Ta2WMoP4 (Pm)

The starting structure is that of WP (Pnma), with 1/2 of the W replaced by Ta and 1/4 of the W replaced by Mo in one ordered arrangement.

VASP relaxed the cell in PBE, with PBE PAW potentials (P, Mo_sv, Ta_pv, W_sv), a 500 eV cutoff, Gaussian smearing of 0.1 eV. A copy was also relaxed with the machine-learned potential PET-OMat-S.

Computing times, on virtual CPUs of a shared server
Method | k-points | One run
PBE (VASP) | 6×11×6 | 73 s on 4 CPUs
r2SCAN (VASP) | 6×11×6 | 2.3 min on 4 CPUs
PET-OMat-S | n/a | under 1 s on 1 CPU
One run is the wall time to compute the 8-atom cell from scratch, at fixed geometry with those k-points, plus any analysis of its bands, orbitals and charges, which differs between methods.

The density of states is a broadened average over interpolated bands, and can be 20% or more from the value at the Fermi level itself. The formation energy's elemental references include orthorhombic P.

data_Ta2WMoP4
_symmetry_space_group_name_H-M 'Pm'
_symmetry_Int_Tables_number 6
_cell_length_a 5.831
_cell_length_b 3.344
_cell_length_c 6.344
_cell_angle_alpha 90
_cell_angle_beta 90.06
_cell_angle_gamma 90
loop_
_atom_site_label
_atom_site_fract_x
_atom_site_fract_y
_atom_site_fract_z
P1 0.3053 0.5 0.5685
P2 0.6874 0 0.4332
P3 0.8134 0.5 0.9322
P4 0.1948 0 0.0688
Mo1 0.4907 0.5 0.1883
Ta1 0.9887 0.5 0.3103
Ta2 0.5103 0 0.8096
W1 0.0093 0 0.6891

At 0 K, PET-OMat-S finds no imaginary vibration in a supercell of 16 atoms.

Property | PBE | PET-OMat-S
Formation energy (eV/atom) | −0.652 | −0.623
Volume per atom (Å³) | 15.46 | 15.46
Bulk modulus (GPa) | n/a | 176
Density of states at E_F (states/eV per atom) | 0.47 | n/a

It has no band gap in PBE, and the states at the Fermi level are mainly Ta d, Mo d and W d.